Computed properties of ZrPtNi4 (F-43m)

The starting structure is a calculated one from the Open Quantum Materials Database.

We optimised the atoms and lattice with plane-wave r2SCAN in our DFT code, keeping the symmetry. For comparison we relaxed it with the hybrid HSE06 (our DFT code), PBEsol (our DFT code) and the machine-learned potential SevenNet-l3i5.

Computing times, on virtual CPUs of a shared AMD EPYC server
Method | k-points | One run
r2SCAN (our DFT code) | 10×10×10 | 57 s on 1 CPU
PBEsol (our DFT code) | 10×10×10 | 36 s on 1 CPU
TM (VASP) | 10×10×10 | not given
r2SCAN (our DFT code, second run) | 10×10×10 | 35 s on 1 CPU
HISS (our DFT code) | 8×8×8 | 57 s on 6 CPUs
HSE06 (our DFT code) | 8×8×8 | 64 s on 6 CPUs
SevenNet-l3i5 | n/a | under 1 s on 1 CPU
PBEsol+DMFT (w2dynamics) | 16×16×16 | not given
One run is the wall time to compute the 6-atom cell from scratch, at fixed geometry with those k-points, plus any analysis of its bands, orbitals and charges, which differs between methods. DMFT's k-points and times are for primitive cells, which can have fewer atoms, and one run covers its bands and all the iterations of its loop.

The properties listed below are for a state with no moment on Ni. HSE06 tends to make a metal's bands too wide and its moments too large, so a GGA is often nearer to measurement. The density of states is a broadened average over interpolated bands, and can be 20% or more from the value at the Fermi level itself.

Cubic, F-43m (No. 216), with a = 6.725 Å
Ni 16e (0.124, 0.124, 0.624)
Zr 4a (0, 0, 0)
Pt 4c (1/4, 1/4, 1/4)

At 0 K, PBEsol finds no imaginary vibration at the zone centre.

Property | Method and value
Formation energy (eV/atom) | r2SCAN gives −0.500, HSE06 gives −0.449, PBEsol gives −0.525, SevenNet-l3i5 gives −0.488
Volume per atom (Å³) | r2SCAN gives 12.67, HSE06 gives 12.63, PBEsol gives 12.50, SevenNet-l3i5 gives 13.05
Bulk modulus (GPa) | r2SCAN gives 221, HSE06 gives 216, PBEsol gives 227, SevenNet-l3i5 gives 208
Density of states within 0.4 eV of E_F (states/eV per atom) | r2SCAN gives 1.01, HSE06 gives 0.55, PBEsol gives 1.15
Shear modulus (GPa) | r2SCAN gives 105, HSE06 gives 97, PBEsol gives 107, SevenNet-l3i5 gives 73
Debye temperature from elasticity (K) | r2SCAN gives 433, HSE06 gives 417, PBEsol gives 436, SevenNet-l3i5 gives 366

It has no band gap in r2SCAN, and the states at the Fermi level are mainly Ni d. It has none in HISS or HSE06 either. Dynamical mean-field theory (PBEsol+DMFT in w2dynamics; U = 8.5 eV and J = 0.93 eV on Ni d) describes the paramagnet at 600 K. Such results depend on U and J. The paramagnet is a Fermi liquid. It has a mass enhancement of 1.6 and no large unscreened d moment.